Relaxed structures: SrCaRu2O6

In SrCaRu2O6, every Ru atom was replaced by Zr or Sn. Each began in the structure of SrCaRu2O6, and the atoms and the lattice relaxed within its symmetry.

SrCaSn2O6 (I-42m), unstable to distortion according to a learned potential, relaxed in PBEsol (VASP):
{"group": "I-42m", "cell": {"a": 5.609, "c": 8.204}, "sites": [["Ca", "2b", 0, 0, 0.5], ["O", "4c", 0, 0.5, 0], ["O", "8i", 0.1824, 0.1824, 0.2616], ["Sn", "4d", 0, 0.5, 0.25], ["Sr", "2a", 0, 0, 0]]}

SrCaSn2O6 (I-42m), held on the lattice of SrCaRu2O6, relaxed in PBEsol (VASP):
{"group": "I-42m", "cell": {"a": 5.427, "c": 7.87}, "sites": [["Ca", "2b", 0, 0, 0.5], ["O", "4c", 0, 0.5, 0], ["O", "8i", 0.1789, 0.1789, 0.2623], ["Sn", "4d", 0, 0.5, 0.25], ["Sr", "2a", 0, 0, 0]]}
